Relaxed structures: LiIrGa2

Films of LiIrGa2 with (110) faces were cut to different thicknesses. Each has the bulk's composition, and bare surfaces. The in-plane lattice was held at the bulk's, and all atoms relaxed.

The (110) surface of LiIrGa2 (Fm-3m), 4.3 Å film, relaxed in PBEsol (GPAW):
8
Lattice="4.2659 0 0 0 6.0329 0 0 0 15.1271" pbc="T T F"
Li 2.133 0 6.161
Ga 0 1.746 6.459
Ga 0 4.287 6.459
Ir 2.133 3.016 6.923
Ir 0 0 8.205
Ga 2.133 1.27 8.668
Ga 2.133 4.763 8.668
Li 0 3.016 8.966

The (110) surface of LiIrGa2 (Fm-3m), 6.4 Å film, relaxed in PBEsol (GPAW):
12
Lattice="4.2659 0 0 0 6.0329 0 0 0 17.2543" pbc="T T F"
Li 2.133 0 6.213
Ga 0 1.617 6.465
Ga 0 4.416 6.465
Ir 2.133 3.016 6.645
Ir 0 0 8.627
Ga 2.133 1.462 8.627
Li 0 3.016 8.627
Ga 2.133 4.571 8.627
Ir 2.133 3.016 10.609
Ga 0 1.617 10.789
Ga 0 4.416 10.789
Li 2.133 0 11.041

The (110) surface of LiIrGa2 (Fm-3m), 8.5 Å film, relaxed in PBEsol (GPAW):
16
Lattice="4.2659 0 0 0 6.0329 0 0 0 19.3814" pbc="T T F"
Li 2.133 0 5.884
Ga 0 1.581 6.458
Ga 0 4.452 6.458
Ir 2.133 3.016 6.61
Ga 2.133 1.451 8.536
Ga 2.133 4.582 8.536
Li 0 3.016 8.678
Ir 0 0 8.757
Ir 2.133 3.016 10.625
Li 2.133 0 10.704
Ga 0 1.566 10.846
Ga 0 4.467 10.846
Ir 0 0 12.771
Ga 2.133 1.435 12.923
Ga 2.133 4.598 12.923
Li 0 3.016 13.497

The (110) surface of LiIrGa2 (Fm-3m), 10.6 Å film, relaxed in PBEsol (GPAW):
20
Lattice="4.2659 0 0 0 6.0329 0 0 0 21.5085" pbc="T T F"
Li 2.133 0 6.221
Ga 0 1.626 6.468
Ga 0 4.407 6.468
Ir 2.133 3.016 6.637
Ir 0 0 8.645
Ga 2.133 1.48 8.605
Ga 2.133 4.553 8.605
Li 0 3.016 8.692
Li 2.133 0 10.754
Ga 0 1.487 10.754
Ir 2.133 3.016 10.754
Ga 0 4.546 10.754
Li 0 3.016 12.816
Ir 0 0 12.864
Ga 2.133 1.48 12.903
Ga 2.133 4.553 12.903
Ir 2.133 3.016 14.872
Ga 0 1.626 15.041
Ga 0 4.407 15.041
Li 2.133 0 15.288
